Relaxed structures: Zn2Sn2As3Sb

In Zn2Sn2As3Sb, a fraction x of the As atoms was replaced by P. Every composition used one cell of 16 atoms with 6 of these sites, and the atoms and the lattice relaxed.

Zn2Sn2As3Sb (P1), relaxed in r2SCAN (VASP):
16
Lattice="6.6853 -2.99 -0.0044 4.0216 2.989 5.3518 -2.6658 -5.9855 5.3624" pbc="T T T"
Zn 4.58 -2.994 0.706
As 5.353 -1.726 2.672
Sn 3.345 -0.145 3.278
As 1.286 -1.573 4.127
Zn 6.125 -2.992 4.64
Sb 4.022 -4.39 5.357
Sb 4.023 1.592 5.354
Zn 1.915 -2.997 6.065
As 0.068 -4.567 6.591
As 6.755 -1.575 6.584
Sn 4.696 -6.128 7.434
Sn 4.697 -0.146 7.431
As 2.689 -1.729 8.032
Sn 7.366 -3.138 8.633
As 5.307 -4.566 9.482
Zn 3.46 -2.995 10

Zn2Sn2As2PSb (P1), relaxed in r2SCAN (VASP):
16
Lattice="6.6072 -2.9674 -0.0097 3.9708 2.9676 5.2955 -2.6384 -5.939 5.3086" pbc="T T T"
Zn 4.543 -2.932 0.783
P 5.29 -1.675 2.643
Sn 3.321 -0.177 3.23
As 1.262 -1.576 4.099
Zn 6.031 -2.937 4.504
Sb 3.968 -4.361 5.3
Sb 3.969 1.576 5.298
Zn 1.905 -2.934 6.09
As 0.071 -4.548 6.504
As 6.68 -1.578 6.493
Sn 4.622 -6.117 7.365
Sn 4.623 -0.18 7.363
P 2.652 -1.677 7.95
Sn 7.291 -3.147 8.527
As 5.232 -4.545 9.396
Zn 3.393 -2.939 9.811

Zn2Sn2P3Sb (P1), relaxed in r2SCAN (VASP):
16
Lattice="6.4944 -2.9047 -0.0122 3.9009 2.9049 5.1977 -2.5955 -5.8137 5.2135" pbc="T T T"
Zn 4.381 -2.875 0.711
P 5.198 -1.674 2.591
Sn 3.246 -0.174 3.163
P 1.255 -1.541 3.993
Zn -0.483 -5.78 4.487
Zn 6.012 -2.873 4.473
Sb 3.9 -4.237 5.201
Sb 3.901 1.574 5.199
Zn 1.787 -2.877 5.923
P 0.049 -4.449 6.421
P 6.545 -1.542 6.407
Sn 4.554 -5.986 7.238
Sn 4.555 -0.174 7.236
P 2.603 -1.676 7.803
Sn 7.146 -3.081 8.362
P 5.155 -4.448 9.192
